Relaxed structures: BiSb3SeTe5

In BiSb3SeTe5, a fraction x of the Se atoms was replaced by S. Every composition used one cell of 20 atoms with 2 of these sites, and the atoms and the lattice relaxed.

Bi2Sb6SeSTe10 (Pm), relaxed in PBE+D3(BJ) (VASP):
{"group": "Pm", "cell": {"a": 7.356, "b": 4.248, "c": 19.844, "beta": 97.1}, "sites": [["Bi", "1a", 0.1883, 0, 0.5845], ["Bi", "1b", 0.699, 0.5, 0.5873], ["S", "1b", 0.9984, 0.5, 0.4955], ["Sb", "1a", 0.3011, 0, 0.9013], ["Sb", "1a", 0.6998, 0, 0.1013], ["Sb", "1a", 0.8105, 0, 0.4122], ["Sb", "1b", 0.2001, 0.5, 0.1016], ["Sb", "1b", 0.3006, 0.5, 0.4098], ["Sb", "1b", 0.8008, 0.5, 0.9011], ["Se", "1a", 0.4985, 0, 0.4959], ["Te", "1a", 0.0004, 0, 0.0013], ["Te", "1a", 0.1067, 0, 0.322], ["Te", "1a", 0.3969, 0, 0.189], ["Te", "1a", 0.6038, 0, 0.8133], ["Te", "1a", 0.8938, 0, 0.6795], ["Te", "1b", 0.1052, 0.5, 0.8135], ["Te", "1b", 0.3895, 0.5, 0.6753], ["Te", "1b", 0.5004, 0.5, 0.0013], ["Te", "1b", 0.6105, 0.5, 0.3255], ["Te", "1b", 0.8955, 0.5, 0.1888]]}

BiSb3STe5 (Cm), relaxed in PBE+D3(BJ) (VASP):
{"group": "Cm", "cell": {"a": 7.337, "b": 4.235, "c": 19.771, "beta": 97.08}, "sites": [["Bi", "2a", 0.1928, 0, 0.5825], ["S", "2a", 0.4983, 0, 0.4957], ["Sb", "2a", 0.2002, 0.5, 0.1022], ["Sb", "2a", 0.3009, 0, 0.9006], ["Sb", "2a", 0.3066, 0.5, 0.4142], ["Te", "2a", 0.0004, 0, 0.0013], ["Te", "2a", 0.1043, 0.5, 0.8123], ["Te", "2a", 0.1096, 0, 0.3266], ["Te", "2a", 0.3906, 0.5, 0.6745], ["Te", "2a", 0.3964, 0, 0.1901]]}
